Crystal record: In3AlTe6 (R3)

This crystal was derived from In3AlS6 (R3; itself made from In2S3 by substitution) by replacing S by Te.

Method
The geometry is from r2SCAN (our DFT code, 500 eV cutoff) under symmetry constraints. Values from PBEsol (our DFT code) and the machine-learned potential MACE-MPA-0 follow a separate relaxation.

Computing times, on virtual CPUs of a shared AMD EPYC server
Method | k-points | One run
r2SCAN (our DFT code) | 6×6×6 | 3 min on 1 CPU
PBEsol (our DFT code) | 6×6×6 | 1.8 min on 1 CPU
MS-PBEl (VASP) | 6×6×6 | not given
r2SCAN (our DFT code, second run) | 6×6×6 | 1.7 min on 1 CPU
HSE06 (our DFT code) | 6×6×6 | 81 s on 12 CPUs
HSE12s+SOC (our DFT code) | 6×6×6 | 9.3 min on 16 CPUs
MACE-MPA-0 | n/a | under 1 s on 1 CPU
One run is the wall time to compute the 10-atom cell from scratch, at fixed geometry with those k-points, plus any analysis of its bands, orbitals and charges, which differs between methods.

The density of states is a broadened average over interpolated bands, and can be 20% or more from the value at the Fermi level itself.

Structure
The crystal is trigonal (R3). Its primitive cell in extended XYZ format, in Å:
10
Lattice="3.6868 2.1285 6.6361 -3.6868 2.1285 6.6361 0 -4.2571 6.6361" pbc="T T T"
Al 0 0 16.851
Te 1.075 2.396 8.344
Te -2.612 -0.267 8.344
Te 1.538 -2.129 8.344
Te -1.274 -2.357 11.606
Te -1.404 2.282 11.606
Te 2.679 0.075 11.606
In 0 0 12.756
In 0 0 7.085
In 0 0 3.001

Properties
Formation energy (eV/atom): r2SCAN gives −0.362, PBEsol gives −0.235, MACE-MPA-0 gives −0.249
Volume per atom (Å³): r2SCAN gives 31.25, PBEsol gives 30.46, MACE-MPA-0 gives 31.43
Density of states at E_F (states/eV per atom): r2SCAN gives 0.11, PBEsol gives 0.12
Highest phonon at Γ (cm⁻¹): r2SCAN gives 220, PBEsol gives 233, MACE-MPA-0 gives 183

It has no band gap in r2SCAN, and the states at the Fermi level are mainly Te p. It has none in HSE06 or HSE12s+SOC either.

Stability
At 0 K, r2SCAN finds no imaginary vibration at the zone centre, though MACE-MPA-0 finds almost no stiffness against one strain.